Relaxed structures: In3Al2PAs4

In In3Al2PAs4, every P atom was replaced by N or Sb. Each began in the structure of In3Al2PAs4, and the atoms and the lattice relaxed within its symmetry.

In3Al2PAs4 (R3m), relaxed in r2SCAN (our DFT code):
{"group": "R3m", "cell": {"a": 4.166, "c": 51.152}, "sites": [["Al", "3a", 0, 0, 0.5522], ["Al", "3a", 0, 0, 0.9485], ["As", "3a", 0, 0, 0.2042], ["As", "3a", 0, 0, 0.6004], ["As", "3a", 0, 0, 0.8001], ["As", "3a", 0, 0, 0.9963], ["In", "3a", 0, 0, 0.1525], ["In", "3a", 0, 0, 0.3486], ["In", "3a", 0, 0, 0.7486], ["P", "3a", 0, 0, 0.3985]]}

In3Al2PAs4 (R3m), relaxed in PBEsol (VASP):
{"group": "R3m", "cell": {"a": 4.158, "c": 51.004}, "sites": [["Al", "3a", 0, 0, 0.5521], ["Al", "3a", 0, 0, 0.9485], ["As", "3a", 0, 0, 0.2041], ["As", "3a", 0, 0, 0.6005], ["As", "3a", 0, 0, 0.8], ["As", "3a", 0, 0, 0.9965], ["In", "3a", 0, 0, 0.1524], ["In", "3a", 0, 0, 0.3488], ["In", "3a", 0, 0, 0.7485], ["P", "3a", 0, 0, 0.3986]]}

In3Al2PAs4 (R3m), relaxed in LDA (our DFT code):
{"group": "R3m", "cell": {"a": 4.119, "c": 50.506}, "sites": [["Al", "3a", 0, 0, 0.0515], ["Al", "3a", 0, 0, 0.448], ["As", "3a", 0, 0, 0.0035], ["As", "3a", 0, 0, 0.1999], ["As", "3a", 0, 0, 0.3996], ["As", "3a", 0, 0, 0.7959], ["In", "3a", 0, 0, 0.2514], ["In", "3a", 0, 0, 0.6512], ["In", "3a", 0, 0, 0.8476], ["P", "3a", 0, 0, 0.6014]]}

In3Al2PAs4 (R3m), relaxed in HSE06 (our DFT code):
{"group": "R3m", "cell": {"a": 4.167, "c": 51.137}, "sites": [["Al", "3a", 0, 0, 0.5522], ["Al", "3a", 0, 0, 0.9485], ["As", "3a", 0, 0, 0.2042], ["As", "3a", 0, 0, 0.6004], ["As", "3a", 0, 0, 0.8001], ["As", "3a", 0, 0, 0.9964], ["In", "3a", 0, 0, 0.1524], ["In", "3a", 0, 0, 0.3487], ["In", "3a", 0, 0, 0.7486], ["P", "3a", 0, 0, 0.3985]]}

In3Al2NAs4 (R3m), relaxed in r2SCAN (our DFT code):
{"group": "R3m", "cell": {"a": 4.038, "c": 49.816}, "sites": [["Al", "3a", 0, 0, 0.0487], ["Al", "3a", 0, 0, 0.4477], ["As", "3a", 0, 0, 0.2045], ["As", "3a", 0, 0, 0.3983], ["As", "3a", 0, 0, 0.7971], ["As", "3a", 0, 0, 0.9998], ["In", "3a", 0, 0, 0.2574], ["In", "3a", 0, 0, 0.6449], ["In", "3a", 0, 0, 0.85], ["N", "3a", 0, 0, 0.6014]]}

In3Al2NAs4 (R3m), relaxed in PBEsol (VASP):
{"group": "R3m", "cell": {"a": 4.026, "c": 49.879}, "sites": [["Al", "3a", 0, 0, 0.5522], ["Al", "3a", 0, 0, 0.9513], ["As", "3a", 0, 0, 0.0002], ["As", "3a", 0, 0, 0.2027], ["As", "3a", 0, 0, 0.6016], ["As", "3a", 0, 0, 0.7953], ["In", "3a", 0, 0, 0.1501], ["In", "3a", 0, 0, 0.3555], ["In", "3a", 0, 0, 0.7423], ["N", "3a", 0, 0, 0.3987]]}

In3Al2NAs4 (R3m), relaxed in HSE06 (our DFT code):
{"group": "R3m", "cell": {"a": 4.037, "c": 49.795}, "sites": [["Al", "3a", 0, 0, 0.0487], ["Al", "3a", 0, 0, 0.4477], ["As", "3a", 0, 0, 0.2046], ["As", "3a", 0, 0, 0.3983], ["As", "3a", 0, 0, 0.7972], ["As", "3a", 0, 0, 0.9997], ["In", "3a", 0, 0, 0.2574], ["In", "3a", 0, 0, 0.6449], ["In", "3a", 0, 0, 0.8501], ["N", "3a", 0, 0, 0.6015]]}

In3Al2SbAs4 (R3m), relaxed in r2SCAN (our DFT code):
{"group": "R3m", "cell": {"a": 4.255, "c": 52.447}, "sites": [["Al", "3a", 0, 0, 0.5522], ["Al", "3a", 0, 0, 0.9464], ["As", "3a", 0, 0, 0.2052], ["As", "3a", 0, 0, 0.5993], ["As", "3a", 0, 0, 0.8036], ["As", "3a", 0, 0, 0.9931], ["In", "3a", 0, 0, 0.1546], ["In", "3a", 0, 0, 0.3441], ["In", "3a", 0, 0, 0.7537], ["Sb", "3a", 0, 0, 0.3977]]}

In3Al2SbAs4 (R3m), relaxed in PBEsol (VASP):
{"group": "R3m", "cell": {"a": 4.247, "c": 52.282}, "sites": [["Al", "3a", 0, 0, 0.5521], ["Al", "3a", 0, 0, 0.9463], ["As", "3a", 0, 0, 0.2052], ["As", "3a", 0, 0, 0.5993], ["As", "3a", 0, 0, 0.8037], ["As", "3a", 0, 0, 0.9933], ["In", "3a", 0, 0, 0.1546], ["In", "3a", 0, 0, 0.3441], ["In", "3a", 0, 0, 0.7537], ["Sb", "3a", 0, 0, 0.3977]]}

In3Al2SbAs4 (R3m), relaxed in LDA (our DFT code):
{"group": "R3m", "cell": {"a": 4.205, "c": 51.752}, "sites": [["Al", "3a", 0, 0, 0.0536], ["Al", "3a", 0, 0, 0.448], ["As", "3a", 0, 0, 0.0066], ["As", "3a", 0, 0, 0.1964], ["As", "3a", 0, 0, 0.4007], ["As", "3a", 0, 0, 0.7949], ["In", "3a", 0, 0, 0.2463], ["In", "3a", 0, 0, 0.6558], ["In", "3a", 0, 0, 0.8455], ["Sb", "3a", 0, 0, 0.6023]]}

In3Al2SbAs4 (R3m), relaxed in HSE06 (our DFT code):
{"group": "R3m", "cell": {"a": 4.256, "c": 52.394}, "sites": [["Al", "3a", 0, 0, 0.0535], ["Al", "3a", 0, 0, 0.4478], ["As", "3a", 0, 0, 0.0067], ["As", "3a", 0, 0, 0.1964], ["As", "3a", 0, 0, 0.4007], ["As", "3a", 0, 0, 0.7949], ["In", "3a", 0, 0, 0.2465], ["In", "3a", 0, 0, 0.6558], ["In", "3a", 0, 0, 0.8455], ["Sb", "3a", 0, 0, 0.6022]]}
